Monoclinic In2B2AlP5 from first principles

This crystal was derived from In2Ga2AlP5 (Cm; itself made from InP by substitution) by replacing Ga by B.

The geometry is from PBEsol (VASP, 520 eV cutoff) under symmetry constraints. Single-point runs followed with the hybrid HSE06@PBE (GPAW). Values from the machine-learned potential SevenNet-l3i5 follow a separate relaxation.

Computing times, on virtual CPUs of a shared server
Method | k-points | One run
PBEsol (VASP) | 8×8×8 | not given
HSE06@PBE (GPAW) | 4×4×4 | 12 min on 4 CPUs
SevenNet-l3i5 | n/a | under 1 s on 1 CPU
One run is the wall time to compute the 10-atom cell from scratch, at fixed geometry with those k-points, plus any analysis of its bands, orbitals and charges, which differs between methods.

The formation energy's elemental references include orthorhombic P.

Method | Band gap (eV) | Formation energy (eV/atom) | Volume per atom (Å³) | Bulk modulus (GPa)
PBEsol | 0.18 | −0.148 | 17.88 | n/a
HSE06@PBE | 0.95 | n/a | n/a | n/a
SevenNet-l3i5 | n/a | −0.184 | 17.44 | 86

The PBEsol gap is so narrow that the bands may be crossed or inverted.

At 0 K, SevenNet-l3i5 finds it unstable, with imaginary vibration in a supercell of 80 atoms (down to 38i cm⁻¹).

Monoclinic, Cm (No. 8), with a = 12.415 Å, b = 3.620 Å, c = 9.078 Å, β = 118.8°
Al 2a (0.7991, 0, 0.185)
P 2a (0.3742, 0, 0.844), 2a (0.6249, 0, 0.657), 2a (0.7613, 0, 0.414), 2a (0.0193, 0, 0.315), 2a (0.2037, 0, 0.006)
B 2a (0.2010, 0, 0.785), 2a (0.6072, 0, 0.427)
In 2a (0.0070, 0, 0.028), 2a (0.4023, 0, 0.590)

Al has 4 P at 2.34 to 2.40 Å; In has 4 P at 2.48 to 2.54 Å; B has 4 P at 1.95 to 2.11 Å.